Relaxed structures: NiB4

Biaxial strain was applied to NiB4 in the (0001) plane. Positive strain is tensile. The atoms and the rest of the lattice relaxed, so that the only stress is the imposed one.

NiB4 (R-3m), relaxed in SG4 (VASP):
{"group": "R-3m", "cell": {"a": 2.877, "c": 14.997}, "sites": [["B", "6c", 0, 0, 0.1385], ["B", "6c", 0, 0, 0.2505], ["Ni", "3a", 0, 0, 0]]}

NiB4 (R-3m), -2% biaxial strain in the (0001) plane, relaxed in r2SCAN (our DFT code):
{"group": "R-3m", "cell": {"a": 2.845, "c": 15.155}, "sites": [["B", "6c", 0, 0, 0.1391], ["B", "6c", 0, 0, 0.2493], ["Ni", "3a", 0, 0, 0]]}

NiB4 (R-3m), -2% biaxial strain in the (0001) plane, relaxed in PBEsol (our DFT code):
{"group": "R-3m", "cell": {"a": 2.833, "c": 15.144}, "sites": [["B", "6c", 0, 0, 0.1392], ["B", "6c", 0, 0, 0.2497], ["Ni", "3a", 0, 0, 0]]}

NiB4 (R-3m), -2% biaxial strain in the (0001) plane, relaxed in LDA (VASP):
{"group": "R-3m", "cell": {"a": 2.815, "c": 15.025}, "sites": [["B", "6c", 0, 0, 0.1393], ["B", "6c", 0, 0, 0.2499], ["Ni", "3a", 0, 0, 0]]}

NiB4 (R-3m), -2% biaxial strain in the (0001) plane, relaxed in SG4 (VASP):
{"group": "R-3m", "cell": {"a": 2.82, "c": 15.227}, "sites": [["B", "6c", 0, 0, 0.1394], ["B", "6c", 0, 0, 0.2493], ["Ni", "3a", 0, 0, 0]]}

NiB4 (R-3m), -2% biaxial strain in the (0001) plane, relaxed in HSE06 (our DFT code):
{"group": "R-3m", "cell": {"a": 2.814, "c": 15.332}, "sites": [["B", "6c", 0, 0, 0.1405], ["B", "6c", 0, 0, 0.2488], ["Ni", "3a", 0, 0, 0]]}

NiB4 (R-3m), -1% biaxial strain in the (0001) plane, relaxed in r2SCAN (our DFT code):
{"group": "R-3m", "cell": {"a": 2.874, "c": 15.046}, "sites": [["B", "6c", 0, 0, 0.1386], ["B", "6c", 0, 0, 0.2498], ["Ni", "3a", 0, 0, 0]]}

NiB4 (R-3m), -1% biaxial strain in the (0001) plane, relaxed in PBEsol (our DFT code):
{"group": "R-3m", "cell": {"a": 2.862, "c": 15.028}, "sites": [["B", "6c", 0, 0, 0.1387], ["B", "6c", 0, 0, 0.2503], ["Ni", "3a", 0, 0, 0]]}

NiB4 (R-3m), -1% biaxial strain in the (0001) plane, relaxed in LDA (VASP):
{"group": "R-3m", "cell": {"a": 2.844, "c": 14.911}, "sites": [["B", "6c", 0, 0, 0.1388], ["B", "6c", 0, 0, 0.2505], ["Ni", "3a", 0, 0, 0]]}

NiB4 (R-3m), -1% biaxial strain in the (0001) plane, relaxed in SG4 (VASP):
{"group": "R-3m", "cell": {"a": 2.848, "c": 15.106}, "sites": [["B", "6c", 0, 0, 0.1389], ["B", "6c", 0, 0, 0.2499], ["Ni", "3a", 0, 0, 0]]}

NiB4 (R-3m), -1% biaxial strain in the (0001) plane, relaxed in HSE06 (our DFT code):
{"group": "R-3m", "cell": {"a": 2.843, "c": 15.21}, "sites": [["B", "6c", 0, 0, 0.14], ["B", "6c", 0, 0, 0.2493], ["Ni", "3a", 0, 0, 0]]}

NiB4 (R-3m), +1% biaxial strain in the (0001) plane, relaxed in r2SCAN (our DFT code):
{"group": "R-3m", "cell": {"a": 2.932, "c": 14.863}, "sites": [["B", "6c", 0, 0, 0.1379], ["B", "6c", 0, 0, 0.2508], ["Ni", "3a", 0, 0, 0]]}

NiB4 (R-3m), +1% biaxial strain in the (0001) plane, relaxed in PBEsol (our DFT code):
{"group": "R-3m", "cell": {"a": 2.919, "c": 14.835}, "sites": [["B", "6c", 0, 0, 0.138], ["B", "6c", 0, 0, 0.2514], ["Ni", "3a", 0, 0, 0]]}

NiB4 (R-3m), +1% biaxial strain in the (0001) plane, relaxed in LDA (VASP):
{"group": "R-3m", "cell": {"a": 2.902, "c": 14.718}, "sites": [["B", "6c", 0, 0, 0.1382], ["B", "6c", 0, 0, 0.2516], ["Ni", "3a", 0, 0, 0]]}

NiB4 (R-3m), +1% biaxial strain in the (0001) plane, relaxed in SG4 (VASP):
{"group": "R-3m", "cell": {"a": 2.906, "c": 14.9}, "sites": [["B", "6c", 0, 0, 0.1382], ["B", "6c", 0, 0, 0.251], ["Ni", "3a", 0, 0, 0]]}

NiB4 (R-3m), +1% biaxial strain in the (0001) plane, relaxed in HSE06 (our DFT code):
{"group": "R-3m", "cell": {"a": 2.901, "c": 14.998}, "sites": [["B", "6c", 0, 0, 0.1391], ["B", "6c", 0, 0, 0.2503], ["Ni", "3a", 0, 0, 0]]}

NiB4 (R-3m), +2% biaxial strain in the (0001) plane, relaxed in r2SCAN (our DFT code):
{"group": "R-3m", "cell": {"a": 2.961, "c": 14.781}, "sites": [["B", "6c", 0, 0, 0.1376], ["B", "6c", 0, 0, 0.2513], ["Ni", "3a", 0, 0, 0]]}

NiB4 (R-3m), +2% biaxial strain in the (0001) plane, relaxed in PBEsol (our DFT code):
{"group": "R-3m", "cell": {"a": 2.948, "c": 14.749}, "sites": [["B", "6c", 0, 0, 0.1377], ["B", "6c", 0, 0, 0.2519], ["Ni", "3a", 0, 0, 0]]}

NiB4 (R-3m), +2% biaxial strain in the (0001) plane, relaxed in LDA (VASP):
{"group": "R-3m", "cell": {"a": 2.93, "c": 14.633}, "sites": [["B", "6c", 0, 0, 0.1379], ["B", "6c", 0, 0, 0.2522], ["Ni", "3a", 0, 0, 0]]}

NiB4 (R-3m), +2% biaxial strain in the (0001) plane, relaxed in SG4 (VASP):
{"group": "R-3m", "cell": {"a": 2.935, "c": 14.812}, "sites": [["B", "6c", 0, 0, 0.1379], ["B", "6c", 0, 0, 0.2516], ["Ni", "3a", 0, 0, 0]]}

NiB4 (R-3m), +2% biaxial strain in the (0001) plane, relaxed in HSE06 (our DFT code):
{"group": "R-3m", "cell": {"a": 2.929, "c": 14.906}, "sites": [["B", "6c", 0, 0, 0.1388], ["B", "6c", 0, 0, 0.2508], ["Ni", "3a", 0, 0, 0]]}

NiB4 (R-3m), +2% biaxial strain in the (0001) plane, other dimensions held, relaxed in r2SCAN (our DFT code):
{"group": "R-3m", "cell": {"a": 2.961, "c": 14.95}, "sites": [["B", "6c", 0, 0, 0.1378], ["B", "6c", 0, 0, 0.2507], ["Ni", "3a", 0, 0, 0]]}

NiB4 (R-3m), +2% biaxial strain in the (0001) plane, other dimensions held, relaxed in PBEsol (our DFT code):
{"group": "R-3m", "cell": {"a": 2.948, "c": 14.926}, "sites": [["B", "6c", 0, 0, 0.138], ["B", "6c", 0, 0, 0.2513], ["Ni", "3a", 0, 0, 0]]}

NiB4 (R-3m), +2% biaxial strain in the (0001) plane, other dimensions held, relaxed in LDA (VASP):
{"group": "R-3m", "cell": {"a": 2.93, "c": 14.81}, "sites": [["B", "6c", 0, 0, 0.1381], ["B", "6c", 0, 0, 0.2515], ["Ni", "3a", 0, 0, 0]]}

NiB4 (R-3m), +2% biaxial strain in the (0001) plane, other dimensions held, relaxed in SG4 (VASP):
{"group": "R-3m", "cell": {"a": 2.935, "c": 14.997}, "sites": [["B", "6c", 0, 0, 0.1381], ["B", "6c", 0, 0, 0.2509], ["Ni", "3a", 0, 0, 0]]}

NiB4 (R-3m), +2% biaxial strain in the (0001) plane, other dimensions held, relaxed in HSE06 (our DFT code):
{"group": "R-3m", "cell": {"a": 2.929, "c": 15.099}, "sites": [["B", "6c", 0, 0, 0.1391], ["B", "6c", 0, 0, 0.2502], ["Ni", "3a", 0, 0, 0]]}
